Relaxed structures: SrSn2As2

In SrSn2As2, one Sn atom in 14 was replaced by Ge, Sb or Au. All runs used one cell of 35 atoms, in which the atoms and the lattice relaxed.

SrSn2As2 (R-3m), relaxed in HSE06 (VASP):
{"group": "R-3m", "cell": {"a": 4.229, "c": 26.731}, "sites": [["As", "6c", 0, 0, 0.4068], ["Sn", "6c", 0, 0, 0.2094], ["Sr", "3a", 0, 0, 0]]}

SrSn2As2 (R-3m), relaxed in r2SCAN0 (our DFT code):
{"group": "R-3m", "cell": {"a": 4.217, "c": 26.911}, "sites": [["As", "6c", 0, 0, 0.4079], ["Sn", "6c", 0, 0, 0.209], ["Sr", "3a", 0, 0, 0]]}

Ge substituting for Sn in SrSn2As2 (R-3m), 1 in 14, relaxed in r2SCAN (our DFT code):
{"group": "R3", "cell": {"a": 11.181, "c": 26.932}, "sites": [["As", "3a", 0, 0, 0.1644], ["As", "3a", 0, 0, 0.9787], ["As", "9b", 0.0446, 0.8073, 0.831], ["As", "9b", 0.0492, 0.8103, 0.6451], ["As", "9b", 0.1422, 0.4282, 0.1648], ["As", "9b", 0.1492, 0.4366, 0.9798], ["Ge", "3a", 0, 0, 0.3575], ["Sn", "3a", 0, 0, 0.7804], ["Sn", "9b", 0.047, 0.8112, 0.4467], ["Sn", "9b", 0.0487, 0.8087, 0.029], ["Sn", "9b", 0.1431, 0.428, 0.7807], ["Sn", "9b", 0.1435, 0.4268, 0.3622], ["Sr", "3a", 0, 0, 0.5716], ["Sr", "9b", 0.0476, 0.8093, 0.2381], ["Sr", "9b", 0.1404, 0.4293, 0.5719]]}

Ge substituting for Sn in SrSn2As2 (R-3m), 1 in 14, relaxed in PBEsol (our DFT code):
{"group": "R3", "cell": {"a": 11.108, "c": 26.391}, "sites": [["As", "3a", 0, 0, 0.1645], ["As", "3a", 0, 0, 0.9786], ["As", "9b", 0.0437, 0.8066, 0.8308], ["As", "9b", 0.0493, 0.8103, 0.645], ["As", "9b", 0.1421, 0.4282, 0.1647], ["As", "9b", 0.15, 0.4377, 0.9802], ["Ge", "3a", 0, 0, 0.3597], ["Sn", "3a", 0, 0, 0.7794], ["Sn", "9b", 0.0467, 0.8123, 0.4454], ["Sn", "9b", 0.0489, 0.8092, 0.0298], ["Sn", "9b", 0.1435, 0.4277, 0.7798], ["Sn", "9b", 0.1435, 0.4272, 0.363], ["Sr", "3a", 0, 0, 0.5716], ["Sr", "9b", 0.0475, 0.8091, 0.2381], ["Sr", "9b", 0.1396, 0.4294, 0.572]]}

Ge substituting for Sn in SrSn2As2 (R-3m), 1 in 14, relaxed in r2SCAN0 (our DFT code):
{"group": "R3", "cell": {"a": 11.116, "c": 26.811}, "sites": [["As", "3a", 0, 0, 0.0206], ["As", "3a", 0, 0, 0.8361], ["As", "9b", 0.046, 0.2302, 0.686], ["As", "9b", 0.0475, 0.2386, 0.5025], ["As", "9b", 0.1404, 0.7112, 0.8363], ["As", "9b", 0.1437, 0.7158, 0.0208], ["Ge", "3a", 0, 0, 0.6421], ["Sn", "3a", 0, 0, 0.22], ["Sn", "9b", 0.0485, 0.2386, 0.8864], ["Sn", "9b", 0.0498, 0.2398, 0.3044], ["Sn", "9b", 0.1421, 0.7154, 0.6377], ["Sn", "9b", 0.1447, 0.7137, 0.2204], ["Sr", "3a", 0, 0, 0.4284], ["Sr", "9b", 0.0444, 0.2374, 0.0947], ["Sr", "9b", 0.1426, 0.7142, 0.4284]]}

Ge substituting for Sn in SrSn2As2 (R-3m), 1 in 14, relaxed in HSE06 (our DFT code):
{"group": "R3", "cell": {"a": 11.163, "c": 26.813}, "sites": [["As", "3a", 0, 0, 0.021], ["As", "3a", 0, 0, 0.8356], ["As", "9b", 0.0458, 0.2296, 0.6864], ["As", "9b", 0.0473, 0.2384, 0.502], ["As", "9b", 0.1405, 0.7113, 0.836], ["As", "9b", 0.1438, 0.716, 0.0212], ["Ge", "3a", 0, 0, 0.6417], ["Sn", "3a", 0, 0, 0.22], ["Sn", "9b", 0.0485, 0.2387, 0.8863], ["Sn", "9b", 0.0498, 0.2398, 0.3044], ["Sn", "9b", 0.1423, 0.7155, 0.6377], ["Sn", "9b", 0.1451, 0.7134, 0.2203], ["Sr", "3a", 0, 0, 0.4284], ["Sr", "9b", 0.0442, 0.2373, 0.0948], ["Sr", "9b", 0.1424, 0.7141, 0.4286]]}

Sb substituting for Sn in SrSn2As2 (R-3m), 1 in 14, relaxed in r2SCAN (our DFT code):
{"group": "R3", "cell": {"a": 11.278, "c": 26.839}, "sites": [["As", "3a", 0, 0, 0.1652], ["As", "3a", 0, 0, 0.9783], ["As", "9b", 0.0467, 0.8091, 0.6454], ["As", "9b", 0.0483, 0.8094, 0.8306], ["As", "9b", 0.138, 0.4214, 0.979], ["As", "9b", 0.1445, 0.4297, 0.1645], ["Sb", "3a", 0, 0, 0.355], ["Sn", "3a", 0, 0, 0.7815], ["Sn", "9b", 0.0441, 0.8095, 0.0293], ["Sn", "9b", 0.0472, 0.8104, 0.4475], ["Sn", "9b", 0.1424, 0.4293, 0.7815], ["Sn", "9b", 0.1432, 0.4316, 0.3626], ["Sr", "3a", 0, 0, 0.572], ["Sr", "9b", 0.0479, 0.81, 0.2385], ["Sr", "9b", 0.1449, 0.4282, 0.5704]]}

Sb substituting for Sn in SrSn2As2 (R-3m), 1 in 14, relaxed in PBEsol (our DFT code):
{"group": "R3", "cell": {"a": 11.2, "c": 26.311}, "sites": [["As", "3a", 0, 0, 0.5497], ["As", "3a", 0, 0, 0.7365], ["As", "9b", 0.0471, 0.8092, 0.2169], ["As", "9b", 0.0478, 0.8091, 0.4018], ["As", "9b", 0.1389, 0.4226, 0.5507], ["As", "9b", 0.1446, 0.4298, 0.7357], ["Sb", "3a", 0, 0, 0.9286], ["Sn", "3a", 0, 0, 0.352], ["Sn", "9b", 0.044, 0.8094, 0.6017], ["Sn", "9b", 0.0473, 0.8106, 0.0178], ["Sn", "9b", 0.1423, 0.4294, 0.352], ["Sn", "9b", 0.1435, 0.4313, 0.935], ["Sr", "3a", 0, 0, 0.1435], ["Sr", "9b", 0.0479, 0.8099, 0.8099], ["Sr", "9b", 0.1444, 0.4282, 0.1419]]}

Sb substituting for Sn in SrSn2As2 (R-3m), 1 in 14, relaxed in HSE06 (VASP):
{"group": "R3", "cell": {"a": 11.237, "c": 26.672}, "sites": [["As", "3a", 0, 0, 0.0211], ["As", "3a", 0, 0, 0.8355], ["As", "9b", 0.0477, 0.237, 0.5028], ["As", "9b", 0.0487, 0.2411, 0.6867], ["As", "9b", 0.142, 0.7142, 0.8366], ["As", "9b", 0.1432, 0.7146, 0.0209], ["Sb", "3a", 0, 0, 0.643], ["Sn", "3a", 0, 0, 0.219], ["Sn", "9b", 0.0464, 0.2352, 0.3038], ["Sn", "9b", 0.0464, 0.2374, 0.8857], ["Sn", "9b", 0.1423, 0.7106, 0.637], ["Sn", "9b", 0.1434, 0.714, 0.2196], ["Sr", "3a", 0, 0, 0.4282], ["Sr", "9b", 0.0483, 0.238, 0.0961], ["Sr", "9b", 0.1429, 0.7148, 0.4285]]}

Au substituting for Sn in SrSn2As2 (R-3m), 1 in 14, relaxed in r2SCAN (our DFT code):
{"group": "R3", "cell": {"a": 11.169, "c": 27.125}, "sites": [["As", "3a", 0, 0, 0.1651], ["As", "3a", 0, 0, 0.9802], ["As", "9b", 0.0452, 0.808, 0.6469], ["As", "9b", 0.0476, 0.8083, 0.8319], ["As", "9b", 0.1352, 0.4188, 0.9792], ["As", "9b", 0.1429, 0.4285, 0.1659], ["Au", "3a", 0, 0, 0.3239], ["Sn", "3a", 0, 0, 0.7815], ["Sn", "9b", 0.0479, 0.8082, 0.4479], ["Sn", "9b", 0.0497, 0.8108, 0.0295], ["Sn", "9b", 0.1399, 0.4275, 0.3629], ["Sn", "9b", 0.1422, 0.4289, 0.7821], ["Sr", "3a", 0, 0, 0.5726], ["Sr", "9b", 0.0477, 0.8109, 0.2404], ["Sr", "9b", 0.1444, 0.4288, 0.5722]]}

Au substituting for Sn in SrSn2As2 (R-3m), 1 in 14, relaxed in PBEsol (our DFT code):
{"group": "R3", "cell": {"a": 11.095, "c": 26.582}, "sites": [["As", "3a", 0, 0, 0.1653], ["As", "3a", 0, 0, 0.98], ["As", "9b", 0.0455, 0.8083, 0.6469], ["As", "9b", 0.0469, 0.8075, 0.8318], ["As", "9b", 0.1361, 0.42, 0.9797], ["As", "9b", 0.1431, 0.4287, 0.1657], ["Au", "3a", 0, 0, 0.3261], ["Sn", "3a", 0, 0, 0.7808], ["Sn", "9b", 0.0476, 0.8093, 0.4463], ["Sn", "9b", 0.049, 0.8109, 0.0305], ["Sn", "9b", 0.1404, 0.4282, 0.3639], ["Sn", "9b", 0.1425, 0.4288, 0.7813], ["Sr", "3a", 0, 0, 0.5725], ["Sr", "9b", 0.0477, 0.8107, 0.2404], ["Sr", "9b", 0.1437, 0.4289, 0.5721]]}

Au substituting for Sn in SrSn2As2 (R-3m), 1 in 14, relaxed in HSE06 (VASP):
{"group": "R3", "cell": {"a": 11.135, "c": 26.981}, "sites": [["As", "3a", 0, 0, 0.1653], ["As", "3a", 0, 0, 0.9806], ["As", "9b", 0.045, 0.8078, 0.6472], ["As", "9b", 0.0465, 0.8068, 0.831], ["As", "9b", 0.1352, 0.419, 0.9795], ["As", "9b", 0.1434, 0.4285, 0.1657], ["Au", "3a", 0, 0, 0.3261], ["Sn", "3a", 0, 0, 0.781], ["Sn", "9b", 0.0477, 0.81, 0.4472], ["Sn", "9b", 0.0498, 0.8111, 0.0299], ["Sn", "9b", 0.1396, 0.4275, 0.3631], ["Sn", "9b", 0.1425, 0.4291, 0.782], ["Sr", "3a", 0, 0, 0.5727], ["Sr", "9b", 0.0475, 0.8101, 0.2405], ["Sr", "9b", 0.1443, 0.4298, 0.5719]]}
